Tetragonal MnNi9Si2 from first principles

The starting structure is that of MnNi9Ga2 (P4/mmm), with Ga replaced by Si.

VASP relaxed the atoms and the lattice in PBE, with PBE PAW potentials (Si, Mn_pv, Ni_pv), a 520 eV cutoff, Gaussian smearing of 0.1 eV and 8×8×3 k-points along the computed cell's own vectors. The spins are collinear and spin–orbit coupling is left out, so no moment has an orbital part. An atom's moment is the part within a sphere round it, so the atoms' moments needn't add up to the cell's. In a test, such moments on V to Ni lay typically 0.2 to 0.4 μB from measured ordered moments. In a test, a search of spin orders like the one below ended with antiparallel spins for three in four known antiferromagnets, and with parallel ones for seven in eight ferromagnets.

Computing times, on virtual CPUs of a shared Intel Xeon server
Method | k-points | Work | Runs | Total CPU time
PBE (VASP) | 8×8×3 | 1 cell of 12 atoms, relaxed | 5 | 2.4 h
A total includes any relaxation, mostly from another method's geometry, and further runs for band edges, spin states, other properties or references, whose cells and meshes can differ.

The PBE formation energy is against the pure elements, each relaxed by the same method, and has no fitted corrections. In a test on known compounds, such values lay typically 0.05 eV per atom from measured enthalpies, and over 0.18 in one case of ten. It doesn't show whether the crystal is stable against other compounds.

The crystal is tetragonal, P4/mmm (No. 123), with a = 3.524 Å, c = 10.500 Å. These and the sites are of the conventional cell, and the computed one has 12 atoms.

Element | Site | Position | Spin moment in PBE (μB)
Si | 2g | 0, 0, 0.3332 | −0.01
Mn | 1a | 0, 0, 0 | 3.19
Ni | 1c | 1/2, 1/2, 0 | 0.37
Ni | 2h | 1/2, 1/2, 0.3363 | 0.15
Ni | 4i | 0, 1/2, 0.1713 | 0.28
Ni | 2e | 0, 1/2, 1/2 | 0.06

Net spin moment of the 12-atom cell: PBE gives 4.94 μB
Formation energy: PBE gives −0.324 eV/atom
Volume: PBE gives 10.87 Å³ per atom

In PBE the state given has parallel spins, and no gap or one of under 0.1 eV. Its spins started with sizes of 4 μB on Mn and 1.5 μB on Ni. The crystal was first relaxed from a start with parallel spins, and two other patterns of signs were then tried at that geometry. The first state is the one given. The nearest other had antiparallel spins that cancel, and lay 2 meV per atom of Mn or Ni above it. So small a difference leaves the true order open. The relaxation kept the symmetry of the atoms and their starting spins. Any distortions of under 0.02 Å were then averaged out.